Relaxed structures: Cu2InSe2S

Films of Cu2InSe2S with (010) faces were cut to different thicknesses. Each has the bulk's composition, and bare surfaces. Indices refer to the conventional cell of the ordered crystal (Cc). The in-plane lattice was held at the bulk's, and all atoms relaxed.

The (010) surface of Cu2InSe2S (Cc), 5.9 Å film, relaxed in r2SCAN:
12
Lattice="6.8416 -0.007 0 -2.3333 6.4811 0 0 0 17.1659" pbc="T T F"
Se 4.626 4.014 6.398
S 2.139 0.559 6.521
In 2.423 2.92 7.058
Cu -2.179 6.265 7.153
Cu 3.044 0.093 8.548
Se 5.404 0.847 8.451
Cu 5.298 3.33 8.617
Se 0.817 4.091 8.715
Cu 2.409 3.021 10.013
In -2.165 6.164 10.108
S 4.393 3.796 10.645
Se 2.372 0.777 10.768

The (010) surface of Cu2InSe2S (Cc), 5.9 Å film, relaxed in PBEsol:
12
Lattice="6.7849 0.0004 0 -2.307 6.4232 0 0 0 17.1659" pbc="T T F"
Se 4.617 3.983 6.411
S 2.128 0.537 6.505
In 2.414 2.889 7.098
Cu -2.135 6.202 7.188
Se 5.339 0.861 8.43
Cu 2.983 0.117 8.537
Cu 5.222 3.329 8.629
Se 0.793 4.072 8.736
Cu 2.411 2.99 9.978
In -2.132 6.1 10.068
S 4.366 3.749 10.661
Se 2.378 0.771 10.755

The (010) surface of Cu2InSe2S (Cc), 11.7 Å film, relaxed in r2SCAN:
24
Lattice="6.8416 -0.007 0 -2.3333 6.4811 0 0 0 23.0376" pbc="T T F"
S 2.169 0.617 6.436
Se 4.638 3.995 6.448
Cu -2.061 6.233 7.099
In 2.473 2.902 7.15
Cu 0.883 6.405 8.295
Se 5.474 0.784 8.373
Cu 5.462 3.214 8.558
Se 0.89 4.055 8.798
Se 2.235 0.81 10.397
S 4.406 3.786 10.517
In 4.328 6.279 10.453
Cu 2.193 3.272 10.676
Cu 5.613 3.269 12.361
S 0.985 3.79 12.52
Se 5.655 0.806 12.64
In 0.907 6.282 12.584
Se 4.31 4.051 14.239
Cu 2.041 3.217 14.479
Se 2.053 0.788 14.665
Cu 4.304 6.401 14.743
In -0.948 2.905 15.887
Cu 1.36 6.23 15.938
S 5.59 0.613 16.602
Se 1.217 3.999 16.59

The (010) surface of Cu2InSe2S (Cc), 11.7 Å film, relaxed in PBEsol:
24
Lattice="6.7849 0.0004 0 -2.307 6.4232 0 0 0 23.0376" pbc="T T F"
S 2.148 0.611 6.451
Se 4.625 3.967 6.489
In 2.471 2.875 7.228
Cu -2.013 6.169 7.174
Cu 0.864 6.37 8.308
Se 5.414 0.791 8.388
Cu 5.409 3.194 8.589
Se 0.865 4.042 8.842
Se 2.226 0.817 10.388
S 4.374 3.732 10.535
In 4.296 6.221 10.458
Cu 2.18 3.237 10.671
Cu 5.572 3.237 12.367
S 0.981 3.732 12.502
Se 5.619 0.817 12.649
In 0.904 6.22 12.579
Se 4.258 4.042 14.195
Cu 2.017 3.194 14.449
Se 2.022 0.791 14.65
Cu 4.256 6.37 14.729
In -0.922 2.874 15.809
Cu 1.379 6.169 15.864
Se 1.233 3.967 16.549
S 5.541 0.611 16.587

The (010) surface of Cu2InSe2S (Cc), 17.6 Å film, relaxed in r2SCAN:
36
Lattice="6.8416 -0.007 0 -2.3333 6.4811 0 0 0 28.9092" pbc="T T F"
S 2.189 0.6 6.424
Se 4.667 3.988 6.41
In 2.5 2.895 7.114
Cu -2.048 6.224 7.094
Cu 0.907 6.398 8.28
Se 5.496 0.787 8.365
Cu 5.478 3.222 8.53
Se 0.912 4.046 8.758
Se 2.263 0.8 10.403
In 4.355 6.278 10.44
S 4.424 3.792 10.498
Cu 2.217 3.259 10.627
Cu 5.636 3.249 12.333
S 0.989 3.791 12.454
Se 5.678 0.807 12.64
In 0.935 6.273 12.594
Se 4.342 3.996 14.221
Cu 2.114 3.116 14.285
Cu 4.368 6.353 14.625
Se 2.088 0.759 14.689
In 5.522 3.029 16.315
Se 1.09 4.051 16.269
S 5.577 0.547 16.456
Cu 3.382 0.012 16.576
Cu 6.805 0.015 18.282
S 2.17 0.554 18.411
In 2.101 3.041 18.469
Se 4.517 4.037 18.506
Se 5.499 0.802 20.151
Cu 0.891 6.466 20.379
Se 0.909 4.031 20.544
Cu 5.495 3.154 20.63
Cu 2.539 2.98 21.815
In -2.087 6.139 21.795
Se 2.413 0.751 22.5
S 4.443 3.837 22.486

The (010) surface of Cu2InSe2S (Cc), 17.6 Å film, relaxed in PBEsol:
36
Lattice="6.7849 0.0004 0 -2.307 6.4232 0 0 0 28.9092" pbc="T T F"
S 2.163 0.592 6.464
Se 4.649 3.961 6.468
In 2.494 2.867 7.213
Cu -2.008 6.158 7.19
Cu 0.886 6.363 8.317
Se 5.433 0.796 8.402
Cu 5.422 3.205 8.579
Se 0.885 4.033 8.824
Se 2.254 0.809 10.415
S 4.393 3.741 10.535
In 4.321 6.224 10.468
Cu 2.204 3.227 10.645
Cu 5.601 3.22 12.348
S 0.991 3.737 12.463
In 0.935 6.217 12.606
Se 5.645 0.82 12.674
Se 4.309 3.974 14.207
Cu 2.107 3.094 14.282
Cu 4.346 6.306 14.627
Se 2.07 0.762 14.702
Se 1.099 4.031 16.235
In 5.481 3.005 16.304
S 5.537 0.525 16.446
Cu 3.362 0.008 16.561
Cu 6.75 0.015 18.264
S 2.154 0.529 18.374
In 2.082 3.012 18.442
Se 4.493 4.02 18.494
Se 5.431 0.821 20.085
Cu 0.876 6.417 20.33
Se 0.887 4.008 20.507
Cu 5.432 3.152 20.592
Cu 2.538 2.946 21.719
In -2.052 6.079 21.696
Se 2.41 0.749 22.441
S 4.402 3.804 22.445
